Relaxed structures: InAl3P4

In InAl3P4, every P atom was replaced by As or Sb. Each began in the structure of InAl3P4, and the atoms and the lattice relaxed within its symmetry.

InAl3P4 (P3m1), relaxed in r2SCAN (our DFT code):
{"group": "P3m1", "cell": {"a": 3.937, "c": 12.975}, "sites": [["Al", "1a", 0, 0, 0.2502], ["Al", "1c", "2/3", "1/3", 0.0073], ["Al", "1c", "2/3", "1/3", 0.4924], ["In", "1a", 0, 0, 0.752], ["P", "1a", 0, 0, 0.4337], ["P", "1a", 0, 0, 0.9489], ["P", "1c", "2/3", "1/3", 0.1909], ["P", "1c", "2/3", "1/3", 0.6745]]}

InAl3P4 (P3m1), relaxed in PBEsol (our DFT code):
{"group": "P3m1", "cell": {"a": 3.93, "c": 12.927}, "sites": [["Al", "1a", 0, 0, 0.25], ["Al", "1c", "2/3", "1/3", 0.007], ["Al", "1c", "2/3", "1/3", 0.4923], ["In", "1a", 0, 0, 0.7521], ["P", "1a", 0, 0, 0.4339], ["P", "1a", 0, 0, 0.9487], ["P", "1c", "2/3", "1/3", 0.191], ["P", "1c", "2/3", "1/3", 0.675]]}

InAl3P4 (P3m1), relaxed in AM05 (VASP):
{"group": "P3m1", "cell": {"a": 3.935, "c": 12.932}, "sites": [["Al", "1a", 0, 0, 0.25], ["Al", "1c", "2/3", "1/3", 0.007], ["Al", "1c", "2/3", "1/3", 0.4923], ["In", "1a", 0, 0, 0.7519], ["P", "1a", 0, 0, 0.434], ["P", "1a", 0, 0, 0.9486], ["P", "1c", "2/3", "1/3", 0.191], ["P", "1c", "2/3", "1/3", 0.6752]]}

InAl3As4 (P3m1), relaxed in r2SCAN (our DFT code):
{"group": "P3m1", "cell": {"a": 4.077, "c": 13.446}, "sites": [["Al", "1a", 0, 0, 0.2502], ["Al", "1c", "2/3", "1/3", 0.0069], ["Al", "1c", "2/3", "1/3", 0.4928], ["As", "1a", 0, 0, 0.4339], ["As", "1a", 0, 0, 0.9484], ["As", "1c", "2/3", "1/3", 0.1906], ["As", "1c", "2/3", "1/3", 0.6751], ["In", "1a", 0, 0, 0.7521]]}

InAl3As4 (P3m1), relaxed in AM05 (VASP):
{"group": "P3m1", "cell": {"a": 4.084, "c": 13.432}, "sites": [["Al", "1a", 0, 0, 0.25], ["Al", "1c", "2/3", "1/3", 0.0066], ["Al", "1c", "2/3", "1/3", 0.4928], ["As", "1a", 0, 0, 0.4341], ["As", "1a", 0, 0, 0.9481], ["As", "1c", "2/3", "1/3", 0.1908], ["As", "1c", "2/3", "1/3", 0.6757], ["In", "1a", 0, 0, 0.7519]]}

InAl3Sb4 (P3m1), relaxed in r2SCAN (our DFT code):
{"group": "P3m1", "cell": {"a": 4.418, "c": 14.583}, "sites": [["Al", "1a", 0, 0, 0.2502], ["Al", "1c", "2/3", "1/3", 0.0054], ["Al", "1c", "2/3", "1/3", 0.4944], ["In", "1a", 0, 0, 0.752], ["Sb", "1a", 0, 0, 0.4345], ["Sb", "1a", 0, 0, 0.9461], ["Sb", "1c", "2/3", "1/3", 0.1898], ["Sb", "1c", "2/3", "1/3", 0.6775]]}

InAl3Sb4 (P3m1), relaxed in AM05 (VASP):
{"group": "P3m1", "cell": {"a": 4.419, "c": 14.549}, "sites": [["Al", "1a", 0, 0, 0.25], ["Al", "1c", "2/3", "1/3", 0.0051], ["Al", "1c", "2/3", "1/3", 0.4944], ["In", "1a", 0, 0, 0.7518], ["Sb", "1a", 0, 0, 0.4347], ["Sb", "1a", 0, 0, 0.9458], ["Sb", "1c", "2/3", "1/3", 0.1899], ["Sb", "1c", "2/3", "1/3", 0.6782]]}

InAl3As4 (P3m1), held on the lattice of InAl3P4, relaxed in r2SCAN (our DFT code):
{"group": "P3m1", "cell": {"a": 3.937, "c": 12.975}, "sites": [["Al", "1a", 0, 0, 0.2499], ["Al", "1c", "2/3", "1/3", 0.0069], ["Al", "1c", "2/3", "1/3", 0.4918], ["As", "1a", 0, 0, 0.4337], ["As", "1a", 0, 0, 0.9493], ["As", "1c", "2/3", "1/3", 0.1908], ["As", "1c", "2/3", "1/3", 0.674], ["In", "1a", 0, 0, 0.7536]]}

InAl3As4 (P3m1), held on the lattice of InAl3P4, relaxed in PBEsol (our DFT code):
{"group": "P3m1", "cell": {"a": 3.93, "c": 12.927}, "sites": [["Al", "1a", 0, 0, 0.2497], ["Al", "1c", "2/3", "1/3", 0.0067], ["Al", "1c", "2/3", "1/3", 0.4916], ["As", "1a", 0, 0, 0.4338], ["As", "1a", 0, 0, 0.9493], ["As", "1c", "2/3", "1/3", 0.1909], ["As", "1c", "2/3", "1/3", 0.6743], ["In", "1a", 0, 0, 0.7538]]}

InAl3As4 (P3m1), held on the lattice of InAl3P4, relaxed in AM05 (VASP):
{"group": "P3m1", "cell": {"a": 3.935, "c": 12.932}, "sites": [["Al", "1a", 0, 0, 0.2496], ["Al", "1c", "2/3", "1/3", 0.0066], ["Al", "1c", "2/3", "1/3", 0.4916], ["As", "1a", 0, 0, 0.4339], ["As", "1a", 0, 0, 0.9492], ["As", "1c", "2/3", "1/3", 0.191], ["As", "1c", "2/3", "1/3", 0.6745], ["In", "1a", 0, 0, 0.7536]]}
